Tetragonal CaZrO2S from first principles

CaZrO2S was modelled from SrHfO2S (P4/mmm; itself made from SrHfO3 by substitution) by replacing Hf by Ti, then replacing Sr by Ca, then replacing Ti by Zr.

The geometry is from PBE (VASP, 520 eV cutoff) under symmetry constraints. Single-point runs followed with r2SCAN (VASP). Values from the machine-learned potential MACE-MPA-0 follow a separate relaxation.

Computing times, on virtual CPUs of a shared server
Method | k-points | One run
PBE (VASP) | 10×10×8 | 92 s on 1 CPU
r2SCAN (VASP) | 10×10×8 | 2.9 min on 2 CPUs
MACE-MPA-0 | n/a | under 1 s on 1 CPU
One run is the wall time to compute the 5-atom cell from scratch, at fixed geometry with those k-points, plus any analysis of its bands, orbitals and charges, which differs between methods.

A machine-learned potential finds that this structure, once disturbed, distorts and gains at least 147 meV per atom. The formation energy's elemental references include the S8 molecule.

Property | PBE | MACE-MPA-0 | r2SCAN
Band gap (eV) | 1.94 | n/a | 2.39
Formation energy (eV/atom) | −2.622 | −2.640 | n/a
Volume per atom (Å³) | 17.61 | 17.71 | n/a
Bulk modulus (GPa) | 112 | 77 | n/a
Harmonic-mean electron mass (m_e) | 0.460 | n/a | 0.473
Shear modulus (GPa) | 62 | 41 | n/a
Debye temperature from elasticity (K) | 521 | 426 | n/a
Highest TO phonon at Γ (cm⁻¹) | n/a | 471 | n/a

In PBE the gap is indirect; the valence edge is mainly O p; the conduction edge is mainly Zr d.

At 0 K, local-orbital PBEsol in the program SIESTA finds it unstable, with imaginary vibration at the zone centre (down to 227i cm⁻¹).

The crystal is tetragonal (P4/mmm). Its primitive cell in extended XYZ format, in Å:
5
Lattice="4.102 0 0 0 4.102 0 0 0 5.2318" pbc="T T T"
O 0 2.051 0
O 2.051 0 0
S 0 0 2.616
Ca 2.051 2.051 2.616
Zr 0 0 0

Ca has 4 S at 2.90 Å; Zr has 4 O at 2.05 and 2 S at 2.62 Å.